Monoclinic Ba4FeCuO6 from first principles

Ba4FeCuO6 was derived from Ba2CuO3 (Immm) by replacing 50% of the Cu by Co in an ordered pattern, then replacing Co by Fe.

We optimised the atoms and lattice with plane-wave r2SCAN in our DFT code, keeping the symmetry. For comparison we relaxed it with the hybrid HSE06 (our DFT code) and PBEsol (our DFT code).

Computing times, on virtual CPUs of a shared AMD EPYC server
Method | k-points | One run
r2SCAN (our DFT code) | 6×5×6 | 2.3 min on 2 CPUs
PBEsol (our DFT code) | 6×5×6 | 3.3 min on 1 CPU
r2SCAN+rVV10 (our DFT code) | 6×5×6 | 69 s on 2 CPUs
HSE06 (our DFT code) | 6×5×6 | 79 s on 12 CPUs
sX-LDA (VASP) | 3×3×3 | not given
One run is the wall time to compute the 12-atom cell from scratch, at fixed geometry with those k-points, plus any analysis of its bands, orbitals and charges, which differs between methods.

Bulk Ba4FeCuO6 was computed with parallel spins. At its relaxed geometry under PBEsol, the lower of two antiparallel starts ends within 15 meV per magnetic atom, so the true order is left open.

The crystal is monoclinic (C2/m). Its primitive cell in extended XYZ format, in Å:
12
Lattice="3.7684 4.374 0 3.7664 -4.3719 0 -1.8842 -2.187 -6.3869" pbc="T T T"
O 3.775 -2.566 0
O 3.76 2.568 0
O 1.883 -2.186 -4.512
O 1.884 2.187 -4.51
O 0 0 -1.877
O 3.767 0.001 -1.875
Fe 0 0 0
Cu 3.767 0.001 0
Ba 1.883 -2.186 -1.856
Ba 1.884 2.187 -1.844
Ba 0 0 -4.543
Ba 3.767 0.001 -4.531

At 0 K, r2SCAN finds no imaginary vibration at the zone centre, though the machine-learned potential PET-OMat-S finds it unstable against strain.

Property | Method and value
Band gap (eV) | r2SCAN gives 1.54, HSE06 gives 2.71, PBEsol gives 0.85
Formation energy (eV/atom) | r2SCAN gives −2.347, HSE06 gives −2.192, PBEsol gives −2.183
Spin moment per atom (μB) | r2SCAN gives 0.25, HSE06 gives 0.25, PBEsol gives 0.25
Volume per atom (Å³) | r2SCAN gives 17.54, HSE06 gives 17.54, PBEsol gives 16.98

In r2SCAN the conduction edge is mainly Fe d. PBEsol+DMFT in the program w2dynamics has no result, as its self-consistent loop didn't settle.